Relaxed structures: Hf2TiSe6

In Hf2TiSe6, every Se atom was replaced by S or Te. Each began in the structure of Hf2TiSe6, and the atoms and the lattice relaxed within its symmetry.

Hf2TiSe6 (C2/m), relaxed in r2SCAN+D3(BJ) (VASP):
{"group": "C2/m", "cell": {"a": 13.848, "b": 3.685, "c": 8.858, "beta": 106.57}, "sites": [["Hf", "4i", 0.1657, 0.5, 0.3293], ["Se", "4i", 0.0244, 0, 0.2986], ["Se", "4i", 0.134, 0.5, 0.0216], ["Se", "4i", 0.1922, 0.5, 0.6402], ["Ti", "2a", 0, 0, 0]]}

Hf2TiS6 (C2/m), relaxed in r2SCAN+D3(BJ) (VASP):
{"group": "C2/m", "cell": {"a": 13.151, "b": 3.556, "c": 8.465, "beta": 105.53}, "sites": [["Hf", "4i", 0.1658, 0.5, 0.3283], ["S", "4i", 0.0261, 0, 0.2955], ["S", "4i", 0.1316, 0.5, 0.0223], ["S", "4i", 0.1939, 0.5, 0.6379], ["Ti", "2a", 0, 0, 0]]}

Hf2TiTe6 (C2/m), relaxed in r2SCAN+D3(BJ) (VASP):
{"group": "C2/m", "cell": {"a": 15.042, "b": 3.902, "c": 9.521, "beta": 108.01}, "sites": [["Hf", "4i", 0.1657, 0.5, 0.3305], ["Te", "4i", 0.0225, 0, 0.3026], ["Te", "4i", 0.1369, 0.5, 0.0209], ["Te", "4i", 0.1902, 0.5, 0.643], ["Ti", "2a", 0, 0, 0]]}

Hf2TiS6 (C2/m), held on the lattice of Hf2TiSe6, relaxed in r2SCAN+D3(BJ) (VASP):
{"group": "C2/m", "cell": {"a": 13.848, "b": 3.685, "c": 8.857, "beta": 106.57}, "sites": [["Hf", "4i", 0.1662, 0.5, 0.328], ["S", "4i", 0.0336, 0, 0.2884], ["S", "4i", 0.1249, 0.5, 0.0295], ["S", "4i", 0.2011, 0.5, 0.6308], ["Ti", "2a", 0, 0, 0]]}

Hf2TiS6 (C2/m), held on the lattice of Hf2TiSe6, relaxed in rev-vdW-DF2 (VASP):
{"group": "C2/m", "cell": {"a": 13.791, "b": 3.67, "c": 8.816, "beta": 106.49}, "sites": [["Hf", "4i", 0.1661, 0.5, 0.3277], ["S", "4i", 0.0319, 0, 0.2898], ["S", "4i", 0.126, 0.5, 0.0275], ["S", "4i", 0.1995, 0.5, 0.6323], ["Ti", "2a", 0, 0, 0]]}
